Monoclinic CsRbAlGaS4 from first principles

This crystal was derived from RbAlS2 (C2/c) by replacing 50% of the Rb by Cs in an ordered pattern, then replacing 50% of the Al by Ga in an ordered pattern.

Method
r2SCAN: meta-GGA DFT (our DFT code), gave the structure
HSE06: hybrid DFT (VASP), at the r2SCAN geometry
PBEsol: plane-wave DFT (our DFT code), relaxed for itself

Computing times, on virtual CPUs of a shared AMD EPYC server
Method | k-points | One run
r2SCAN (our DFT code) | 4×4×5 | 61 s on 1 CPU
PBEsol (our DFT code) | 4×4×5 | 41 s on 1 CPU
r2SCAN+SOC (our DFT code) | 4×4×5 | 1.9 min on 1 CPU
HSE06 (VASP) | 3×3×3 | not given
DD-r2SCANH+SOC (our DFT code) | 3×3×3 | 5.2 min on 4 CPUs
HSE06+BSE (VASP) | 5×5×5 | not given
One run is the wall time to compute the 8-atom cell from scratch, at fixed geometry with those k-points, plus any analysis of its bands, orbitals and charges, which differs between methods. One run of DD-r2SCANH+SOC (our DFT code) leaves out the run for its permittivity. The time of a method with +BSE in its name includes its semilocal bands and screening, but not the run whose gap it borrows.

The formation energy's elemental references include the S8 molecule.

Structure
data_CsRbAlGaS4
_symmetry_space_group_name_H-M 'C2'
_symmetry_Int_Tables_number 5
_cell_length_a 7.466
_cell_length_b 12.062
_cell_length_c 5.821
_cell_angle_alpha 90
_cell_angle_beta 112.9
_cell_angle_gamma 90
loop_
_atom_site_label
_atom_site_fract_x
_atom_site_fract_y
_atom_site_fract_z
Ga1 0 0.5034 0
Al1 0 0.496 0.5
S1 0.318 0.8989 0.1565
S2 0.3183 0.1002 0.6501
Cs1 0 0.145 0
Rb1 0 0.8573 0.5

Cs has 8 S at 3.61 to 3.72 Å; Rb has 8 S at 3.63 to 3.69 Å; Al has 4 S at 2.26 Å.

Properties
Property | r2SCAN | HSE06 | PBEsol
Band gap (eV) | 3.68 | 4.25 | 3.08
Formation energy (eV/atom) | −1.399 | n/a | −1.199
Volume per atom (Å³) | 30.18 | n/a | 29.08
Mean static permittivity | 8.1 | n/a | 9.2
Bulk modulus (GPa) | n/a | n/a | 16
Harmonic-mean electron mass (m_e) | 0.374 | n/a | 0.342

In r2SCAN the gap is nearly direct; the valence edge is mainly S p. The hybrid DD-r2SCANH+SOC in our DFT code disagrees on the band gap, giving 5.51 eV. Excitons were added by the Bethe-Salpeter equation (HSE06+BSE, in VASP), on PBEsol bands moved rigidly to the gap of HSE06. In tests, such excitons' binding energies lay up to 35% above those of published calculations. The ions are held still. In a polar crystal their screening weakens the real binding, at times severalfold if it is well under 1 eV. The equation's k-mesh and limited bands can put its refractive index 5% off, or 10% near the absorption edge. HSE06's gap is often 1 to 3 eV too narrow in a wide-gap crystal, and about 1 eV in a thin film, which puts the excitons too low by as much, and an index up to 15% too high. In HSE06+BSE, the lowest direct exciton's binding energy is 0.62 eV and the mean refractive index at 589 nm is 2.10. The binding energy counts from the smallest direct gap, and that exciton is dark or weak.

Stability
At 0 K, r2SCAN finds no imaginary vibration at the zone centre.